Relaxed structures: PbTiO3

In PbTiO3, every Pb atom was replaced by Ca, Sr, Sn or Ba. Each began in the structure of PbTiO3, and the atoms and the lattice relaxed within its symmetry.

SnTiO3 (Pm-3m), held on the lattice of PbTiO3, relaxed in PBEsol (ABINIT):
{"group": "Pm-3m", "cell": {"a": 3.918}, "sites": [["O", "3c", 0, 0.5, 0.5], ["Sn", "1a", 0, 0, 0], ["Ti", "1b", 0.5, 0.5, 0.5]]}
